Relaxed structures: La3NPSb

In La3NPSb, one La atom in 12 (16-fold site) was replaced by Y, Ce or Nd. All runs used one cell of 24 atoms, in which the atoms and the lattice relaxed.

La3NPSb (P21/m), relaxed in PBEsol (our DFT code):
{"group": "P2_1/m", "cell": {"a": 8.867, "b": 4.294, "c": 9.473, "beta": 103.47}, "sites": [["La", "2e", 0.0648, 0.75, 0.3371], ["La", "2e", 0.3333, 0.75, 0.9769], ["La", "2e", 0.3962, 0.25, 0.6568], ["N", "2e", 0.4104, 0.25, 0.8957], ["P", "2e", 0.1572, 0.75, 0.6442], ["Sb", "2e", 0.3081, 0.25, 0.2703]]}

La3NPSb (P21/m), relaxed in optPBE-vdW (VASP):
{"group": "P2_1/m", "cell": {"a": 9.02, "b": 4.367, "c": 9.624, "beta": 103.51}, "sites": [["La", "2e", 0.0649, 0.75, 0.3382], ["La", "2e", 0.3343, 0.75, 0.9774], ["La", "2e", 0.396, 0.25, 0.6582], ["N", "2e", 0.4106, 0.25, 0.8954], ["P", "2e", 0.1575, 0.75, 0.6447], ["Sb", "2e", 0.3064, 0.25, 0.2706]]}

La3NPSb (P21/m), relaxed in HISS (our DFT code):
{"group": "P2_1/m", "cell": {"a": 8.996, "b": 4.364, "c": 9.658, "beta": 102.55}, "sites": [["La", "2e", 0.0745, 0.75, 0.3452], ["La", "2e", 0.3372, 0.75, 0.9804], ["La", "2e", 0.3953, 0.25, 0.6658], ["N", "2e", 0.412, 0.25, 0.898], ["P", "2e", 0.1556, 0.75, 0.649], ["Sb", "2e", 0.3099, 0.25, 0.2746]]}

La3NPSb (P21/m), relaxed in HSE06 (our DFT code):
{"group": "P2_1/m", "cell": {"a": 8.976, "b": 4.365, "c": 9.636, "beta": 102.59}, "sites": [["La", "2e", 0.0739, 0.75, 0.3443], ["La", "2e", 0.3368, 0.75, 0.98], ["La", "2e", 0.3953, 0.25, 0.6642], ["N", "2e", 0.4117, 0.25, 0.898], ["P", "2e", 0.1561, 0.75, 0.6483], ["Sb", "2e", 0.3097, 0.25, 0.274]]}

Y substituting for La (16-fold site) in La3NPSb (P21/m), 1 in 12, relaxed in PBEsol (our DFT code):
24
Lattice="0 -8.5575 0 8.8109 0 -0.0353 -2.1584 4.2787 9.1792" pbc="T T T"
La 5.824 -7.479 0.191
La 5.824 -3.218 0.191
N 4.981 -1.07 0.942
N 4.967 -5.348 0.953
Sb 2.186 -3.239 2.521
Sb 2.186 1.1 2.521
La -0.154 -5.348 3.085
Y 4.661 -5.348 3.068
La -0.154 -1.07 3.085
La 4.579 -1.07 3.145
P 6.631 -3.248 3.226
P 6.631 1.108 3.226
P -0.013 -5.348 5.912
P -0.02 -1.07 5.891
La 2.071 -3.208 6.005
La 6.795 -3.219 6.047
La 2.071 1.069 6.005
La 6.795 1.079 6.047
Sb 4.487 -5.348 6.577
Sb 4.522 -1.07 6.706
N 1.665 -3.207 8.219
N 1.665 1.068 8.219
La 0.811 -1.07 8.983
La 0.817 3.209 8.964

Y substituting for La (16-fold site) in La3NPSb (P21/m), 1 in 12, relaxed in optPBE-vdW (VASP):
24
Lattice="0 -8.7042 0 8.9565 0 -0.04 -2.1984 4.3521 9.3285" pbc="T T T"
La 5.913 -7.607 0.188
La 5.913 -3.273 0.188
N 5.047 -5.44 0.969
N 5.062 -1.088 0.956
Sb 2.202 -3.293 2.562
Sb 2.202 1.117 2.562
La -0.159 -5.44 3.147
Y 4.743 -5.44 3.098
La -0.158 -1.088 3.144
La 4.655 -1.088 3.177
P 6.732 -3.306 3.272
P 6.732 1.13 3.272
P -0.013 -5.44 6.013
P -0.02 -1.088 5.988
La 2.101 -3.263 6.116
La 6.905 -3.275 6.133
La 2.101 1.087 6.116
La 6.905 1.099 6.133
Sb 4.574 -5.44 6.682
Sb 4.613 -1.088 6.811
N 1.691 -3.261 8.347
N 1.691 1.085 8.347
La 0.827 -1.088 9.13
La 0.835 3.264 9.11

Y substituting for La (16-fold site) in La3NPSb (P21/m), 1 in 12, relaxed in r2SCAN (our DFT code):
24
Lattice="0 -8.6983 0 8.9557 0 -0.007 -2.1637 4.3492 9.3566" pbc="T T T"
La 5.904 -7.598 0.199
La 5.904 -3.275 0.199
N 5.042 -5.436 0.979
N 5.058 -1.087 0.965
Sb 2.226 -3.288 2.599
Sb 2.226 1.113 2.599
Y 4.757 -5.436 3.098
La -0.11 -5.436 3.193
La -0.111 -1.087 3.185
La 4.676 -1.087 3.17
P 6.759 -3.306 3.288
P 6.759 1.132 3.288
P -0.013 -1.087 6.027
P -0.008 -5.436 6.059
La 6.892 -3.273 6.147
La 6.892 1.099 6.147
La 2.113 -3.259 6.183
La 2.113 1.085 6.183
Sb 4.582 -5.436 6.695
Sb 4.625 -1.087 6.84
N 1.732 -3.258 8.4
N 1.732 1.084 8.4
La 0.873 -1.087 9.189
La 0.882 3.262 9.164

Y substituting for La (16-fold site) in La3NPSb (P21/m), 1 in 12, relaxed in HISS (our DFT code):
24
Lattice="0 -8.6903 0 8.9384 0 0.0281 -2.1227 4.3451 9.3825" pbc="T T T"
La 5.884 -7.588 0.213
La 5.884 -3.275 0.213
N 5.037 -5.431 0.995
N 5.052 -1.086 0.978
Sb 2.239 -3.283 2.63
Sb 2.239 1.11 2.63
Y 4.77 -5.431 3.097
La -0.063 -5.431 3.243
La -0.06 -1.086 3.234
La 4.691 -1.086 3.162
P 6.775 -3.302 3.302
P 6.775 1.129 3.302
P 0 -5.431 6.106
P -0.003 -1.086 6.072
La 6.867 -3.27 6.157
La 6.867 1.098 6.157
La 2.119 -3.255 6.25
La 2.119 1.082 6.25
Sb 4.588 -5.431 6.716
Sb 4.635 -1.086 6.871
N 1.764 -3.254 8.447
N 1.764 1.082 8.447
La 0.918 -1.086 9.242
La 0.928 3.259 9.212

Y substituting for La (16-fold site) in La3NPSb (P21/m), 1 in 12, relaxed in HSE06 (our DFT code):
24
Lattice="0 -8.6932 0 8.9202 0 0.0231 -2.1236 4.3466 9.3588" pbc="T T T"
La 5.875 -7.592 0.213
La 5.875 -3.275 0.213
N 5.028 -5.433 0.992
N 5.044 -1.087 0.973
Sb 2.231 -3.283 2.618
Sb 2.231 1.11 2.618
Y 4.753 -5.433 3.099
La -0.07 -5.433 3.223
La -0.067 -1.087 3.215
La 4.677 -1.087 3.166
P 6.755 -3.303 3.297
P 6.755 1.129 3.297
P 0 -1.087 6.049
P 0.004 -5.433 6.081
La 6.854 -3.272 6.147
La 6.854 1.099 6.147
La 2.116 -3.256 6.218
La 2.116 1.083 6.218
Sb 4.577 -5.433 6.703
Sb 4.623 -1.087 6.854
N 1.752 -3.255 8.423
N 1.752 1.082 8.423
La 0.906 -1.087 9.211
La 0.917 3.26 9.183

Ce substituting for La (16-fold site) in La3NPSb (P21/m), 1 in 12, spin-polarized, relaxed in PBEsol (our DFT code):
24
Lattice="0 -8.5602 0 8.8453 0 0.0056 -2.1242 4.2801 9.1548" pbc="T T T"
La 5.85 -7.51 0.198
La 5.85 -3.19 0.198
N 5.018 -1.07 0.941
N 4.956 -5.35 1.068
Sb 2.229 -3.235 2.512
Sb 2.229 1.094 2.512
La -0.103 -5.35 3.102
Ce 4.666 -5.35 3.1
La -0.12 -1.07 3.071
P 6.686 -3.25 3.23
La 4.639 -1.07 3.163
P 6.686 1.11 3.23
P 0.007 -5.35 5.931
P 0.001 -1.07 5.885
La 2.089 -3.202 6.003
La 2.089 1.062 6.003
La 6.84 -3.214 6.068
La 6.84 1.074 6.068
Sb 4.518 -5.35 6.556
Sb 4.554 -1.07 6.727
N 1.719 -3.194 8.228
N 1.719 1.054 8.228
La 0.828 -1.07 8.944
La 0.861 3.21 8.961

Ce substituting for La (16-fold site) in La3NPSb (P21/m), 1 in 12, spin-polarized, relaxed in r2SCAN (our DFT code):
24
Lattice="0 -8.7082 0 9.003 0 0.01 -2.1577 4.3541 9.3626" pbc="T T T"
La 5.933 -7.632 0.198
La 5.933 -3.253 0.198
N 5.054 -5.443 1.029
N 5.08 -1.089 0.964
Sb 2.226 -3.277 2.576
Sb 2.226 1.1 2.576
Ce 4.742 -5.443 3.136
La -0.097 -5.443 3.207
La -0.1 -1.089 3.196
La 4.714 -1.089 3.181
P 6.831 -3.282 3.295
P 6.831 1.105 3.295
P 0.002 -5.443 6.073
P -0.002 -1.089 6.054
La 2.134 -3.264 6.193
La 6.945 -3.27 6.163
La 2.134 1.087 6.193
La 6.945 1.093 6.163
Sb 4.631 -5.443 6.78
Sb 4.649 -1.089 6.835
N 1.768 -3.257 8.411
N 1.768 1.08 8.411
La 0.892 -1.089 9.171
La 0.905 3.266 9.173
